Relaxed structures: Pt5PdZn2

One point defect at a time was put into Pt5PdZn2: Pt vacancy (site 2 of 3); Zn-on-Pt antisite (site 3 of 3). The perfect cell has 32 atoms. Its lattice was held, and the atoms relaxed.

Pt5PdZn2 (Pbam), relaxed in r2SCAN+SOC:
{"group": "Pbam", "cell": {"a": 5.5, "b": 11.002, "c": 3.894}, "sites": [["Pd", "2a", 0, 0, 0], ["Pt", "2c", 0, 0.5, 0], ["Pt", "4g", 0.0098, 0.2519, 0], ["Pt", "4h", 0.2461, 0.6261, 0.5], ["Zn", "4h", 0.2429, 0.8768, 0.5]]}

A neutral Pt vacancy (site 2 of 3) in Pt5PdZn2 (Pbam), 32-atom cell, relaxed in r2SCAN:
31
Lattice="-5.5043 0 -3.8925 5.5043 0 -3.8925 0 -11.0064 0" pbc="T T T"
Zn -1.323 -9.605 -5.866
Pt 1.372 -9.591 -5.869
Pt -1.331 -6.924 -5.881
Zn 1.374 -6.914 -5.905
Zn -1.402 -4.156 -5.844
Pt 1.36 -4.13 -5.842
Pt -1.391 -1.366 -5.847
Zn 1.337 -1.348 -5.845
Pt -2.762 -10.995 -3.892
Pd 0 -10.992 -3.892
Pt 2.763 -10.98 -3.892
Pd 5.499 -10.927 -3.892
Pt -2.727 -8.286 -3.892
Pt 2.824 -8.259 -3.892
Pt 0.051 -8.232 -3.892
Pt -5.498 -5.565 -3.892
Pd -2.757 -5.533 -3.892
Pt 0.003 -5.516 -3.892
Pd 2.758 -5.523 -3.892
Pt -0.05 -2.767 -3.892
Pt 5.464 -2.759 -3.892
Pt -2.798 -2.741 -3.892
Pt 2.707 -2.732 -3.892
Zn -1.323 -9.605 -1.919
Pt 1.372 -9.591 -1.916
Pt -1.331 -6.924 -1.904
Zn 1.374 -6.914 -1.88
Zn -1.402 -4.156 -1.941
Pt 1.36 -4.13 -1.943
Pt -1.391 -1.366 -1.938
Zn 1.337 -1.348 -1.94

A neutral Pt vacancy (site 2 of 3) in Pt5PdZn2 (Pbam), 32-atom cell, relaxed in PBEsol:
31
Lattice="-5.4751 0 -3.8678 5.4751 0 -3.8678 0 -10.9483 0" pbc="T T T"
Zn 1.367 -6.875 -5.865
Zn -1.321 -9.554 -5.836
Pt 1.359 -9.543 -5.833
Pt -1.329 -6.883 -5.843
Zn -1.39 -4.134 -5.805
Pt 1.359 -4.109 -5.804
Pt -1.384 -1.36 -5.808
Zn 1.332 -1.341 -5.806
Pt -2.75 -10.938 -3.868
Pd -0.006 -10.933 -3.868
Pt 2.742 -10.921 -3.868
Pd 5.469 -10.886 -3.868
Pt -2.713 -8.244 -3.868
Pt 0.039 -8.192 -3.868
Pt 2.79 -8.209 -3.868
Pt -5.468 -5.526 -3.868
Pd -2.737 -5.503 -3.868
Pt 0.009 -5.488 -3.868
Pd 2.746 -5.491 -3.868
Pt -0.039 -2.751 -3.868
Pt -2.773 -2.729 -3.868
Pt 2.703 -2.718 -3.868
Pt 5.443 -2.747 -3.868
Zn -1.321 -9.554 -1.9
Pt 1.359 -9.543 -1.903
Pt -1.329 -6.883 -1.893
Zn 1.367 -6.875 -1.87
Zn -1.39 -4.134 -1.931
Pt 1.359 -4.109 -1.931
Pt -1.384 -1.36 -1.927
Zn 1.332 -1.341 -1.93

A neutral Pt vacancy (site 2 of 3) in Pt5PdZn2 (Pbam), 32-atom cell, relaxed in r2SCAN+SOC:
31
Lattice="-5.5001 0 -3.8939 5.5001 0 -3.8939 0 -11.0016 0" pbc="T T T"
Zn -1.311 -9.603 -5.87
Pt 1.381 -9.585 -5.871
Pt -1.326 -6.922 -5.881
Zn 1.379 -6.908 -5.911
Zn -1.411 -4.155 -5.845
Pt 1.35 -4.127 -5.843
Pt -1.395 -1.366 -5.849
Zn 1.33 -1.347 -5.847
Pt -2.759 -10.99 -3.894
Pd 0.003 -10.985 -3.894
Pt 2.763 -10.972 -3.894
Pt -2.712 -8.289 -3.894
Pt 2.829 -8.255 -3.894
Pt 0.061 -8.224 -3.894
Pt -5.498 -5.562 -3.894
Pd -2.756 -5.53 -3.894
Pt 0.002 -5.513 -3.894
Pd 2.755 -5.52 -3.894
Pt -0.059 -2.769 -3.894
Pt 5.449 -2.767 -3.894
Pt -2.803 -2.736 -3.894
Pt 2.694 -2.725 -3.894
Zn -1.311 -9.603 -1.918
Pt 1.381 -9.585 -1.917
Pt -1.326 -6.922 -1.906
Zn 1.379 -6.908 -1.877
Zn -1.411 -4.155 -1.942
Pt 1.35 -4.127 -1.944
Pt -1.395 -1.366 -1.939
Zn 1.33 -1.347 -1.94
Pd -0.001 -10.927 0

A neutral Zn-on-Pt antisite (site 3 of 3) in Pt5PdZn2 (Pbam), 32-atom cell, relaxed in r2SCAN:
32
Lattice="-5.5043 0 -3.8925 5.5043 0 -3.8925 0 -11.0064 0" pbc="T T T"
Pt 0.007 -5.488 -7.737
Pt -0.031 -2.784 -7.745
Zn -1.337 -9.651 -5.839
Pt 1.39 -9.626 -5.839
Pt -1.366 -6.893 -5.839
Zn 1.395 -6.91 -5.839
Zn -1.47 -4.138 -5.839
Zn 1.355 -4.114 -5.839
Pt -1.377 -1.38 -5.839
Zn 1.341 -1.323 -5.839
Pd 2.737 -5.482 -3.962
Pt 2.698 -2.758 -3.953
Pt -2.712 -8.262 -3.895
Pt 2.793 -8.262 -3.89
Pt -5.46 -8.236 -3.9
Pt 0.044 -8.236 -3.885
Pt 0.007 -5.488 -3.94
Pt -0.031 -2.784 -3.932
Pt -2.755 -0.007 -3.904
Pd 0.004 -0.004 -3.879
Pt 2.75 -0.007 -3.881
Pd -2.767 -5.482 -3.823
Pt -2.806 -2.758 -3.832
Zn -1.348 -9.647 -1.946
Pt 1.403 -9.614 -1.946
Pt -1.367 -6.908 -1.946
Zn 1.41 -6.833 -1.946
Zn -1.338 -4.136 -1.946
Pt 1.365 -4.121 -1.946
Pt -1.399 -1.362 -1.946
Zn 1.356 -1.388 -1.946
Pd 0.004 -0.004 -0.014

A neutral Zn-on-Pt antisite (site 3 of 3) in Pt5PdZn2 (Pbam), 32-atom cell, relaxed in PBEsol:
32
Lattice="-5.4751 0 -3.8678 5.4751 0 -3.8678 0 -10.9483 0" pbc="T T T"
Pt 0.006 -5.46 -7.694
Pt -0.02 -2.766 -7.701
Zn -1.336 -9.599 -5.802
Pt 1.38 -9.574 -5.802
Pt -1.36 -6.857 -5.802
Zn 1.385 -6.866 -5.802
Zn -1.448 -4.118 -5.802
Zn 1.355 -4.096 -5.802
Pt -1.368 -1.373 -5.802
Zn 1.34 -1.323 -5.802
Pt -5.443 -8.196 -3.874
Pt -2.709 -8.217 -3.869
Pt 0.032 -8.196 -3.862
Pt 2.766 -8.217 -3.866
Pt 0.006 -5.46 -3.909
Pd 2.724 -5.456 -3.923
Pt -0.02 -2.766 -3.902
Pt 2.695 -2.742 -3.918
Pt -2.738 -0.005 -3.876
Pd 0.004 -0.004 -3.859
Pt 2.737 -0.005 -3.86
Pd -2.752 -5.456 -3.812
Pt -2.78 -2.742 -3.817
Zn -1.344 -9.596 -1.934
Pt 1.389 -9.567 -1.934
Pt -1.364 -6.865 -1.934
Zn 1.397 -6.802 -1.934
Zn -1.337 -4.115 -1.934
Pt 1.36 -4.099 -1.934
Pt -1.386 -1.358 -1.934
Zn 1.351 -1.376 -1.934
Pd 0.004 -0.004 -0.009

A neutral Zn-on-Pt antisite (site 3 of 3) in Pt5PdZn2 (Pbam), 32-atom cell, relaxed in r2SCAN+SOC:
32
Lattice="-5.5001 0 -3.8939 5.5001 0 -3.8939 0 -11.0016 0" pbc="T T T"
Pt 0.006 -5.485 -7.741
Pt -0.034 -2.785 -7.747
Zn -1.332 -9.648 -5.841
Pt 1.394 -9.62 -5.841
Pt -1.36 -6.889 -5.841
Zn 1.401 -6.906 -5.841
Zn -1.473 -4.141 -5.841
Zn 1.35 -4.111 -5.841
Pt -1.382 -1.384 -5.841
Zn 1.335 -1.32 -5.841
Pd 2.735 -5.48 -3.963
Pt -2.703 -8.263 -3.896
Pt 2.797 -8.263 -3.891
Pt -5.45 -8.227 -3.901
Pt 0.05 -8.227 -3.887
Pt 0.006 -5.485 -3.94
Pt -0.034 -2.785 -3.935
Pt 2.692 -2.754 -3.95
Pt -2.753 -0.008 -3.906
Pd 0.002 -0.004 -3.88
Pt 2.747 -0.008 -3.882
Pd -2.765 -5.48 -3.824
Pt -2.808 -2.754 -3.838
Zn -1.341 -9.646 -1.947
Pt 1.404 -9.609 -1.947
Pt -1.357 -6.903 -1.947
Zn 1.416 -6.83 -1.947
Zn -1.344 -4.135 -1.947
Pt 1.356 -4.116 -1.947
Pt -1.404 -1.369 -1.947
Zn 1.347 -1.382 -1.947
Pd 0.002 -0.004 -0.014
